Tetragonal HfGeSi2O8 from first principles

This crystal was modelled from HfZrSi2O8 (I-4; itself made from ZrSiO4 by substitution) by replacing Zr by Ge.

VASP relaxed the cell in PBEsol, with PBE PAW potentials (O, Si, Ge_d, Hf_pv), a 520 eV cutoff, Gaussian smearing of 0.1 eV. A copy was also relaxed with the machine-learned potential SevenNet-0.

Computing times, on virtual CPUs of a shared server
Method | k-points | One run
PBEsol (VASP) | 7×7×7 | 3.9 min on 1 CPU
SevenNet-0 | n/a | under 1 s on 1 CPU
One run is the wall time to compute the 12-atom cell from scratch, at fixed geometry with those k-points, plus any analysis of its bands, orbitals and charges, which differs between methods.

{"space_group": "I-4 (No. 82)", "abc_angstrom": [4.575, 4.575, 10.645], "angles": [90, 90, 90], "sites": [["O", "8g", 0.3167, 0.2485, 0.1715], ["O", "8g", 0.2251, 0.3141, 0.4287], ["Si", "2a", 0, 0, 0], ["Si", "2d", 0.5, 0, 0.25], ["Ge", "2b", 0, 0, 0.5], ["Hf", "2c", 0, 0.5, 0.25]]}

Hf has 8 O at 2.03 to 2.32 Å; Si has 4 O at 1.64 to 1.70 Å; Ge has 8 O at 1.92 to 2.32 Å.

At 0 K, SevenNet-0 finds it unstable, with imaginary vibration at the zone centre (down to 94i cm⁻¹).

Band gap (eV): PBEsol gives 2.44
Formation energy (eV/atom): PBEsol gives −2.598, SevenNet-0 gives −2.483
Volume per atom (Å³): PBEsol gives 9.28, SevenNet-0 gives 9.46
Harmonic-mean electron mass (m_e): PBEsol gives 0.418

In PBEsol the gap is direct; the valence edge is mainly O p; the conduction edge is mainly Ge s, O p and O s.